Relaxed structures: CoGe

Films of CoGe with (110) faces were cut to different thicknesses. Each has the bulk's composition, and bare surfaces. The in-plane lattice was held at the bulk's, and all atoms relaxed.

CoGe (C2/m), relaxed in PBE (VASP):
{"group": "C2/m", "cell": {"a": 11.715, "b": 3.759, "c": 4.929, "beta": 99.36}, "sites": [["Co", "2a", 0, 0, 0], ["Co", "2c", 0, 0, 0.5], ["Co", "4i", 0.1963, 0, 0.3259], ["Ge", "4i", 0.069, 0.5, 0.2806], ["Ge", "4i", 0.1832, 0, 0.8179]]}

The (110) surface of CoGe (C2/m), 3.6 Å film, relaxed in PBE (VASP):
8
Lattice="4.9288 -0.0033 0 -0.9481 6.0782 0 0 0 16.0807" pbc="T T F"
Ge 0.289 5.786 6.164
Ge 0.25 2.985 7.813
Co 2.717 2.83 8.014
Co 1.517 4.917 8.04
Co 3.981 4.915 8.04
Co 1.265 0.926 8.066
Ge 3.732 0.771 8.268
Ge 2.745 4.048 9.917

The (110) surface of CoGe (C2/m), 7.1 Å film, relaxed in PBE (VASP):
16
Lattice="4.9288 -0.0033 0 -0.9481 6.0782 0 0 0 19.6534" pbc="T T F"
Ge 2.033 0.592 6.564
Co 2.706 2.67 7.537
Ge 0.234 2.856 7.498
Co 1.476 4.848 7.972
Co 3.963 4.852 8.015
Ge 3.685 0.731 8.714
Co 1.158 0.951 8.821
Ge 2.746 3.675 9.642
Ge 0.288 5 10.011
Co 2.825 1.646 10.833
Ge 0.298 1.865 10.94
Co 4 3.819 11.638
Co 1.558 3.827 11.681
Co 0.329 6.004 12.117
Ge 2.801 5.818 12.155
Ge 1.95 2.004 13.089

The (110) surface of CoGe (C2/m), 10.7 Å film, relaxed in PBE (VASP):
24
Lattice="4.9288 -0.0033 0 -0.9481 6.0782 0 0 0 23.2261" pbc="T T F"
Ge 2.106 0.578 6.536
Co 2.724 2.694 7.453
Ge 0.234 2.866 7.466
Co 1.473 4.852 7.962
Co 3.958 4.861 8.059
Ge 3.692 0.761 8.753
Co 1.195 0.972 8.79
Ge 2.713 3.576 9.582
Ge 0.315 5.065 10.029
Co 2.764 1.595 10.935
Ge 0.304 1.748 10.976
Co 1.518 3.757 11.613
Co 3.982 3.756 11.613
Ge 2.732 5.767 12.25
Co 0.272 5.919 12.291
Ge 2.72 2.449 13.198
Ge 0.322 3.939 13.644
Co 2.789 0.464 14.436
Ge 0.292 0.676 14.473
Co 4.006 2.651 15.167
Co 1.562 2.663 15.264
Ge 2.802 4.649 15.76
Co 0.312 4.82 15.773
Ge 1.878 0.858 16.69
